Computed properties of La12Zn3Al (P4/mmm)

This crystal was derived from La12In3Al (P4/mmm) by replacing In by Zn.

The DFT code relaxed the cell in r2SCAN, with the DFT code's soft PAW datasets, plane waves to 500 eV, Gaussian smearing of 0.1 eV. A copy was also relaxed with the hybrid HSE06 and PBEsol.

Computing times, on virtual CPUs of a shared AMD EPYC server
Method | k-points | One run
r2SCAN | 7×7×2 | 2.5 min on 1 CPU
PBEsol | 7×7×2 | 87 s on 1 CPU
r2SCAN+SOC | 7×7×2 | 2.5 min on 4 CPUs
HSE06 | 7×7×2 | 1.8 min on 12 CPUs
One run is the wall time to compute the 16-atom cell from scratch, at fixed geometry with those k-points, plus any analysis of its bands, orbitals and charges, which differs between methods.

HSE06 tends to make a metal's bands too wide and its moments too large, so a GGA is often nearer to measurement. The density of states is a broadened average over interpolated bands, and can be 20% or more from the value at the Fermi level itself. The k-mesh alone can make changes of about 3% in the density of states, so its trend here is hardly resolved.

Property | Method and value
Formation energy (eV/atom) | r2SCAN gives −0.122, HSE06 gives −0.109, PBEsol gives −0.105
Volume per atom (Å³) | r2SCAN gives 30.45, HSE06 gives 31.24, PBEsol gives 28.63
Density of states within 0.4 eV of E_F (states/eV per atom) | r2SCAN gives 1.20, HSE06 gives 1.02, PBEsol gives 1.22
Highest phonon at Γ (cm⁻¹) | PBEsol gives 177

It has no band gap in r2SCAN, and the states at the Fermi level are mainly La d. It has none in HSE06 either.

At 0 K, PBEsol finds it unstable, with imaginary vibration at the zone centre (down to 45i cm⁻¹).

The crystal is tetragonal (P4/mmm). Its primitive cell in extended XYZ format, in Å:
16
Lattice="4.9623 0 0 0 4.9623 0 0 0 19.7882" pbc="T T T"
Al 2.481 2.481 9.894
Zn 2.481 2.481 0
Zn 2.481 2.481 4.899
Zn 2.481 2.481 14.889
La 0 0 0
La 0 0 9.894
La 0 0 4.949
La 0 0 14.839
La 0 2.481 2.468
La 0 2.481 17.32
La 2.481 0 2.468
La 2.481 0 17.32
La 0 2.481 7.425
La 0 2.481 12.363
La 2.481 0 7.425
La 2.481 0 12.363